Relaxed structures: HfZrVSe6

Biaxial strain was applied to a sheet of HfZrVSe6 in its plane. Positive strain is tensile. Only the atoms relaxed in the strained cells.

A sheet of HfZrVSe6, spin-polarized, relaxed in PBEsol (GPAW):
9
Lattice="4.1265 0 0 -2.0633 3.5737 0 0 0 23.6201" pbc="T T F"
Se 0 0 6.402
Hf 2.063 1.191 7.798
Se 0 2.382 9.054
Se 2.063 1.191 10.829
V 0 2.382 11.79
Se 0 0 12.771
Se 0 2.382 14.511
Zr 0 0 15.793
Se 2.063 1.191 17.198

A sheet of HfZrVSe6, +0.5% biaxial strain in its plane, spin-polarized, relaxed in PBEsol (GPAW):
9
Lattice="4.1487 0 0 -2.0743 3.5928 0 0 0 23.6201" pbc="T T F"
Se 0 0 6.459
Hf 2.074 1.198 7.843
Se 0 2.395 9.08
Se 2.074 1.198 10.836
V 0 2.395 11.789
Se 0 0 12.759
Se 0 2.395 14.485
Zr 0 0 15.751
Se 2.074 1.198 17.145

A sheet of HfZrVSe6, +1% biaxial strain in its plane, spin-polarized, relaxed in PBEsol (GPAW):
9
Lattice="4.1693 0 0 -2.0846 3.6107 0 0 0 23.6201" pbc="T T F"
Se 0 0 6.505
Hf 2.085 1.204 7.878
Se 0 2.407 9.098
Se 2.085 1.204 10.844
V 0 2.407 11.788
Se 0 0 12.749
Se 0 2.407 14.467
Zr 0 0 15.718
Se 2.085 1.204 17.101

A sheet of HfZrVSe6, +2% biaxial strain in its plane, spin-polarized, relaxed in PBEsol (GPAW) (doubtful):
9
Lattice="4.2106 0 0 -2.1053 3.6465 0 0 0 23.6201" pbc="T T F"
Se 0 0 6.585
Hf 2.105 1.215 7.936
Se 0 2.431 9.123
Se 2.105 1.215 10.86
V 0 2.431 11.787
Se 0 0 12.728
Se 0 2.431 14.442
Zr 0 0 15.664
Se 2.105 1.215 17.022
